Relaxed structures: Y2Ni4ZnAs3

In Y2Ni4ZnAs3, one Ni atom in 12 (site 2 of 3) was replaced by Co, Cu or Au. All runs used one cell of 30 atoms, in which the atoms and the lattice relaxed.

Y2Ni4ZnAs3 (C222), relaxed in r2SCAN:
{"group": "C222", "cell": {"a": 5.638, "b": 5.639, "c": 9.778}, "sites": [["As", "2d", 0, 0, 0.5], ["As", "4k", 0.25, 0.25, 0.8664], ["Ni", "2a", 0, 0, 0], ["Ni", "2b", 0, 0.5, 0], ["Ni", "4k", 0.25, 0.25, 0.6323], ["Y", "4k", 0.25, 0.25, 0.2463], ["Zn", "2c", 0, 0.5, 0.5]]}

Y2Ni4ZnAs3 (C222), relaxed in PBEsol:
{"group": "C222", "cell": {"a": 5.593, "b": 5.594, "c": 9.74}, "sites": [["As", "2d", 0, 0, 0.5], ["As", "4k", 0.25, 0.25, 0.8664], ["Ni", "2a", 0, 0, 0], ["Ni", "2b", 0, 0.5, 0], ["Ni", "4k", 0.25, 0.25, 0.6331], ["Y", "4k", 0.25, 0.25, 0.2458], ["Zn", "2c", 0, 0.5, 0.5]]}

Y2Ni4ZnAs3 (C222), relaxed in HSE06:
{"group": "C222", "cell": {"a": 5.675, "b": 5.686, "c": 9.617}, "sites": [["As", "2d", 0, 0, 0.5], ["As", "4k", 0.25, 0.25, 0.1323], ["Ni", "2a", 0, 0, 0], ["Ni", "2b", 0, 0.5, 0], ["Ni", "4k", 0.25, 0.25, 0.37], ["Y", "4k", 0.25, 0.25, 0.7582], ["Zn", "2c", 0, 0.5, 0.5]]}

Co substituting for Ni (site 2 of 3) in Y2Ni4ZnAs3 (C222), 1 in 12, spin-polarized, relaxed in r2SCAN:
{"group": "C222", "cell": {"a": 5.623, "b": 16.845, "c": 9.854}, "sites": [["As", "2d", 0, 0, 0.5], ["As", "4h", 0, 0.3336, 0.5], ["As", "4k", 0.25, 0.25, 0.135], ["As", "8l", 0.2497, 0.0834, 0.8662], ["Co", "2b", 0, 0.5, 0], ["Ni", "2a", 0, 0, 0], ["Ni", "4g", 0, 0.1687, 0], ["Ni", "4g", 0, 0.3334, 0], ["Ni", "4k", 0.25, 0.25, 0.367], ["Ni", "8l", 0.2495, 0.0834, 0.6335], ["Y", "4k", 0.25, 0.25, 0.7525], ["Y", "8l", 0.2491, 0.417, 0.2467], ["Zn", "2c", 0, 0.5, 0.5], ["Zn", "4h", 0, 0.1667, 0.5]]}

Co substituting for Ni (site 2 of 3) in Y2Ni4ZnAs3 (C222), 1 in 12, spin-polarized, relaxed in PBEsol:
{"group": "C222", "cell": {"a": 5.572, "b": 16.745, "c": 9.783}, "sites": [["As", "2d", 0, 0, 0.5], ["As", "4h", 0, 0.3336, 0.5], ["As", "4k", 0.25, 0.25, 0.1343], ["As", "8l", 0.2488, 0.417, 0.8671], ["Co", "2b", 0, 0.5, 0], ["Ni", "2a", 0, 0, 0], ["Ni", "4g", 0, 0.1677, 0], ["Ni", "4g", 0, 0.3341, 0], ["Ni", "4k", 0.25, 0.25, 0.3668], ["Ni", "8l", 0.2497, 0.4168, 0.6346], ["Y", "4k", 0.25, 0.25, 0.7534], ["Y", "8l", 0.2499, 0.4166, 0.2459], ["Zn", "2c", 0, 0.5, 0.5], ["Zn", "4h", 0, 0.1663, 0.5]]}

Cu substituting for Ni (site 2 of 3) in Y2Ni4ZnAs3 (C222), 1 in 12, relaxed in r2SCAN:
{"group": "C222", "cell": {"a": 5.631, "b": 16.914, "c": 9.844}, "sites": [["As", "2d", 0, 0, 0.5], ["As", "4h", 0, 0.3324, 0.5], ["As", "4k", 0.25, 0.25, 0.1326], ["As", "8l", 0.2453, 0.0848, 0.8631], ["Cu", "2b", 0, 0.5, 0], ["Ni", "2a", 0, 0, 0], ["Ni", "4g", 0, 0.167, 0], ["Ni", "4g", 0, 0.3335, 0], ["Ni", "4k", 0.25, 0.25, 0.3647], ["Ni", "8l", 0.2494, 0.0838, 0.6306], ["Y", "4k", 0.25, 0.25, 0.7543], ["Y", "8l", 0.2497, 0.0835, 0.249], ["Zn", "2c", 0, 0.5, 0.5], ["Zn", "4h", 0, 0.1681, 0.5]]}

Cu substituting for Ni (site 2 of 3) in Y2Ni4ZnAs3 (C222), 1 in 12, relaxed in PBEsol:
{"group": "C222", "cell": {"a": 5.589, "b": 16.784, "c": 9.795}, "sites": [["As", "2d", 0, 0, 0.5], ["As", "4h", 0, 0.3326, 0.5], ["As", "4k", 0.25, 0.25, 0.1329], ["As", "8l", 0.2454, 0.0848, 0.8634], ["Cu", "2b", 0, 0.5, 0], ["Ni", "2a", 0, 0, 0], ["Ni", "4g", 0, 0.167, 0], ["Ni", "4g", 0, 0.3334, 0], ["Ni", "4k", 0.25, 0.25, 0.3647], ["Ni", "8l", 0.2494, 0.0837, 0.6315], ["Y", "4k", 0.25, 0.25, 0.7545], ["Y", "8l", 0.25, 0.0834, 0.248], ["Zn", "2c", 0, 0.5, 0.5], ["Zn", "4h", 0, 0.1678, 0.5]]}

Au substituting for Ni (site 2 of 3) in Y2Ni4ZnAs3 (C222), 1 in 12, relaxed in r2SCAN:
{"group": "C222", "cell": {"a": 5.67, "b": 17.078, "c": 9.84}, "sites": [["As", "2d", 0, 0, 0.5], ["As", "4h", 0, 0.3323, 0.5], ["As", "4k", 0.25, 0.25, 0.1338], ["As", "8l", 0.2295, 0.0892, 0.8578], ["Au", "2b", 0, 0.5, 0], ["Ni", "2a", 0, 0, 0], ["Ni", "4g", 0, 0.1696, 0], ["Ni", "4g", 0, 0.3329, 0], ["Ni", "4k", 0.25, 0.25, 0.3666], ["Ni", "8l", 0.2482, 0.0839, 0.6273], ["Y", "4k", 0.25, 0.25, 0.7518], ["Y", "8l", 0.2452, 0.4161, 0.2522], ["Zn", "2c", 0, 0.5, 0.5], ["Zn", "4h", 0, 0.1685, 0.5]]}

Au substituting for Ni (site 2 of 3) in Y2Ni4ZnAs3 (C222), 1 in 12, relaxed in PBEsol:
{"group": "C222", "cell": {"a": 5.629, "b": 16.94, "c": 9.79}, "sites": [["As", "2d", 0, 0, 0.5], ["As", "4h", 0, 0.3323, 0.5], ["As", "4k", 0.25, 0.25, 0.1338], ["As", "8l", 0.2297, 0.0891, 0.858], ["Au", "2b", 0, 0.5, 0], ["Ni", "2a", 0, 0, 0], ["Ni", "4g", 0, 0.1695, 0], ["Ni", "4g", 0, 0.3333, 0], ["Ni", "4k", 0.25, 0.25, 0.3661], ["Ni", "8l", 0.2484, 0.0839, 0.6279], ["Y", "4k", 0.25, 0.25, 0.7524], ["Y", "8l", 0.2451, 0.4161, 0.2514], ["Zn", "2c", 0, 0.5, 0.5], ["Zn", "4h", 0, 0.1684, 0.5]]}

Au substituting for Ni (site 2 of 3) in Y2Ni4ZnAs3 (C222), 1 in 12, relaxed in HSE06:
{"group": "C222", "cell": {"a": 5.7, "b": 17.148, "c": 9.725}, "sites": [["As", "2d", 0, 0, 0.5], ["As", "4h", 0, 0.3312, 0.5], ["As", "4k", 0.25, 0.25, 0.1301], ["As", "8l", 0.23, 0.0887, 0.8576], ["Au", "2b", 0, 0.5, 0], ["Ni", "2a", 0, 0, 0], ["Ni", "4g", 0, 0.1687, 0], ["Ni", "4g", 0, 0.3345, 0], ["Ni", "4k", 0.25, 0.25, 0.3651], ["Ni", "8l", 0.248, 0.0844, 0.6243], ["Y", "4k", 0.25, 0.25, 0.7582], ["Y", "8l", 0.2466, 0.4155, 0.2501], ["Zn", "2c", 0, 0.5, 0.5], ["Zn", "4h", 0, 0.1698, 0.5]]}
